Computed properties of CaAg2Al (P63/mmc)

CaAg2Al was derived from CaCu2Al (P63/mmc) by replacing Cu by Ag.

Method
We optimised the atoms and lattice with plane-wave r2SCAN in VASP, keeping the symmetry. We then ran HLE17 (VASP) on the result. For comparison we relaxed it with PBEsol (Quantum ESPRESSO) and the machine-learned potential PET-OMAD-S.

Computing times, on virtual CPUs of a shared Intel Xeon server
Method | k-points | One run
r2SCAN (VASP) | 11×11×4 | not given
r2SCAN (GPAW) | 11×11×4 | 1.9 min on 8 CPUs
PBEsol (Quantum ESPRESSO) | 11×11×4 | not given
HLE17 (VASP) | 11×11×4 | not given
PET-OMAD-S | n/a | under 1 s on 1 CPU
One run is the wall time to compute the 8-atom cell from scratch, at fixed geometry with those k-points, plus any analysis of its bands, orbitals and charges, which differs between methods.

HLE17 is the meta-GGA TPSS with its exchange raised by a quarter and its correlation halved, for band gaps. The density of states is a broadened average over interpolated bands, and can be 20% or more from the value at the Fermi level itself.

Structure
data_CaAg2Al
_symmetry_space_group_name_H-M 'P63/mmc'
_symmetry_Int_Tables_number 194
_cell_length_a 4.554
_cell_length_b 4.554
_cell_length_c 9.542
_cell_angle_alpha 90
_cell_angle_beta 90
_cell_angle_gamma 120
loop_
_atom_site_label
_atom_site_fract_x
_atom_site_fract_y
_atom_site_fract_z
Al1 0 0 0
Ca1 0.3333 0.6667 0.25
Ag1 0.6667 0.3333 0.0694

Properties
Formation energy (eV/atom): r2SCAN gives −0.268, PBEsol gives −0.289, PET-OMAD-S gives −0.281
Volume per atom (Å³): r2SCAN gives 21.43, PBEsol gives 20.64, PET-OMAD-S gives 20.60
Bulk modulus (GPa): PET-OMAD-S gives 57
Density of states at E_F (states/eV per atom): r2SCAN gives 0.37, PBEsol gives 0.40, HLE17 gives 0.45

It has no band gap in r2SCAN.

Stability
At 0 K, PET-OMAD-S finds it unstable, with imaginary vibration at the zone centre (down to 154i cm⁻¹).